Computed properties of SrW2Se6 (C2/m)

This crystal was modelled from SrW2O6 (C2/m) by replacing O by Se.

Method
We optimised the atoms and lattice with plane-wave r2SCAN in VASP, keeping the symmetry. We then ran the hybrid HSE06 (VASP) on the result. For comparison we relaxed it with PBEsol (VASP) and the machine-learned potential PET-MAD-S 1.6.

Computing times, on virtual CPUs of a shared AMD EPYC server
Method | k-points | One run
r2SCAN (VASP) | 5×5×4 | 6.1 min on 2 CPUs
PBEsol (VASP) | 5×5×4 | 4.4 min on 1 CPU
r2SCAN-L (VASP) | 5×5×4 | 2.1 min on 6 CPUs
HSE06 (VASP) | 3×3×2 | 5.1 min on 12 CPUs
HSEsol (VASP) | 3×3×2 | 5.5 min on 12 CPUs
HSE06+BSE (VASP) | 5×5×4 | 50 min on 16 CPUs
PET-MAD-S 1.6 | n/a | under 1 s on 1 CPU
One run is the wall time to compute the 9-atom cell from scratch, at fixed geometry with those k-points, plus any analysis of its bands, orbitals and charges, which differs between methods. The time of a method with +BSE in its name includes its semilocal bands and screening, but not the run whose gap it borrows.

Spin-orbit coupling is left out of the properties listed below, though the crystal holds W. Optical values are for the mean permittivity over polarisations, from direct transitions, broadened by 0.1 eV or more, and lack excitons, local fields and phonons. They have a k-mesh of their own (8×8×6), which can leave them a few per cent off. For HSE06 they come from the transitions of r2SCAN, all moved by the difference between the direct gaps, which can jump by a few tenths of an eV where that gap changes its k-point or its bands. The onset of absorption is not the band gap. In tests on known crystals, it was typically 23% too low in PBEsol and 8% too low in r2SCAN, but 9% too high with the hybrid HSE06. In tests on known crystals, the index and extinction at 193 nm were typically 0.1 off, and at times 0.6. A method whose gap is too narrow can find absorption in a crystal that is really transparent at that wavelength.

Properties
Property | Method and value
Band gap (eV) | r2SCAN gives 0.62, HSE06 gives 0.99, PBEsol gives 0.34
Formation energy (eV/atom) | r2SCAN gives −0.717, PBEsol gives −0.576
Volume per atom (Å³) | r2SCAN gives 27.26, PBEsol gives 26.32, PET-MAD-S 1.6 gives 27.02
Onset of strong absorption (10 per μm), in eV | r2SCAN gives 0.97, HSE06 gives 1.28, PBEsol gives 0.73
Reflectance at 589 nm (%) | r2SCAN gives 30.0, HSE06 gives 32.2, PBEsol gives 33.1
Refractive index at 589 nm | r2SCAN gives 2.83, HSE06 gives 3.10, PBEsol gives 2.97
Extinction coefficient at 193 nm | r2SCAN gives 1.55, HSE06 gives 1.86, PBEsol gives 1.73

In r2SCAN the gap is nearly direct.

Stability
At 0 K, PET-MAD-S 1.6 finds a vibration that is very soft or unstable.

Structure
The crystal is monoclinic, C2/m (No. 12), with a = 6.304 Å, b = 11.049 Å, c = 7.090 Å, β = 96.4°. Its sites are Se 4i (0.606, 0, 0.250), 8j (0.161, 0.1869, 0.309); Sr 2a (0, 0, 0); W 4h (0, 0.3691, 1/2). Sr has 6 Se at 3.10 to 3.21 Å.